Crystal record: La2PtCdGe2 (P-6m2)

The starting structure is that of LaAgSi (P-6m2), with Ag replaced by equal parts of Pt and Cd and Si replaced by Ge in one ordered arrangement.

Method
PBEsol: plane-wave DFT (VASP), gave the structure
PET-OMAD-S: machine-learned potential, relaxed for itself
LAK: meta-GGA DFT (VASP), at the PBEsol geometry

Computing times, on virtual CPUs of a shared server
Method | k-points | One run
PBEsol (VASP) | 10×10×5 | 3.2 min on 1 CPU
LAK (VASP) | 10×10×5 | 7.3 min on 1 CPU
PET-OMAD-S | n/a | under 1 s on 1 CPU
One run is the wall time to compute the 6-atom cell from scratch, at fixed geometry with those k-points, plus any analysis of its bands, orbitals and charges, which differs between methods.

A machine-learned potential finds that this structure, once disturbed, distorts and gains at least 5 meV per atom. The density of states is a broadened average over interpolated bands, and can be 20% or more from the value at the Fermi level itself. The orbitals' densities at the program's own Fermi level add up to more than the PBEsol density of states. Two such values in three are over 10% too low, and some by half.

Properties
Property | Method and value
Formation energy (eV/atom) | PBEsol gives −0.837, PET-OMAD-S gives −0.883
Volume per atom (Å³) | PBEsol gives 23.61, PET-OMAD-S gives 23.49
Bulk modulus (GPa) | PET-OMAD-S gives 74
Density of states at E_F (states/eV per atom) | PBEsol gives 0.42, LAK gives 0.33

It has no band gap in PBEsol. PBE in the program GPAW has no result, as it didn't converge within the allowed steps.

Stability
At 0 K, PET-OMAD-S finds it unstable, with imaginary vibration at the zone centre (down to 40i cm⁻¹).

Structure
{"space_group": "P-6m2 (No. 187)", "abc_angstrom": [4.423, 4.423, 8.362], "angles": [90, 90, 120], "sites": [["Ge", "1c", 0.3333, 0.6667, 0], ["Ge", "1d", 0.3333, 0.6667, 0.5], ["Cd", "1a", 0, 0, 0], ["La", "2i", 0.6667, 0.3333, 0.2755], ["Pt", "1b", 0, 0, 0.5]]}